Crystal record: BaFe2P2O8 (R-3)

The starting structure is Materials Project mp-1103865.

Our DFT code relaxed the cell in r2SCAN, with our DFT code's soft PAW datasets, plane waves to 500 eV, Gaussian smearing of 0.02 eV. A copy was also relaxed with PBEsol (our DFT code).

Computing times, on virtual CPUs of a shared AMD EPYC server
Method | k-points | One run
r2SCAN (our DFT code) | 6×6×6 | 64 s on 2 CPUs
r2SCAN (VASP) | 6×6×6 | not given
PBEsol (our DFT code) | 6×6×6 | 74 s on 1 CPU
MS-B86bl (VASP) | 6×6×6 | not given
r2SCAN+rVV10 (our DFT code) | 6×6×6 | 64 s on 1 CPU
HSE06 (VASP) | 4×4×4 | not given
PBEsol+DMFT (w2dynamics) | 8×8×8 | not given
One run is the wall time to compute the 13-atom cell from scratch, at fixed geometry with those k-points, plus any analysis of its bands, orbitals and charges, which differs between methods. DMFT's k-points and times are for primitive cells, which can have fewer atoms, and one run covers its bands and all the iterations of its loop.

r2SCAN often misses the gap of magnetic compounds like this one. The formation energy's elemental references include orthorhombic P. Bulk BaFe2P2O8 was computed with parallel spins. At its relaxed geometry under PBEsol, the lower of two antiparallel starts ends within 15 meV per magnetic atom, so the true order is left open.

The crystal is trigonal (R-3). Its primitive cell in fractional coordinates:
a, b, c = 4.848, 4.848, 8.33 Å; α, β, γ = 106.92°, 106.92°, 60°
O 0.6395 0.6395 0.9186
O 0.3605 0.3605 0.0814
O 0.7543 0.1498 0.3405
O 0.2457 0.8502 0.6595
O 0.1498 0.4364 0.3405
O 0.8502 0.5636 0.6595
O 0.4364 0.7543 0.3405
O 0.5636 0.2457 0.6595
P 0.5752 0.5752 0.7255
P 0.4248 0.4248 0.2745
Fe 0.8308 0.8308 0.4923
Fe 0.1692 0.1692 0.5077
Ba 0 0 0

Formation energy (eV/atom): r2SCAN gives −2.396, PBEsol gives −2.168

The hybrid HSE03 in our DFT code has no result, as its electronic state failed the program's own checks. The hybrid HSE06 in our DFT code has no result, as its electronic state failed the program's own checks.

The measured lattice constant a is 4.87 Å (Blazquez Alcover, 2015; the middle of 3 reports), while r2SCAN gives 4.848 Å. The measured lattice constant c is 23.36 Å (Blazquez Alcover, 2015; one of 2 reports), while r2SCAN gives 23.535 Å. The measured ordered moment of Fe is 5 μB (quoted by Song et al., 2015; it includes the orbital moment), while r2SCAN gives 3.59 μB.

At 0 K, PBEsol finds it unstable, with imaginary vibration at the zone centre (down to 54i cm⁻¹).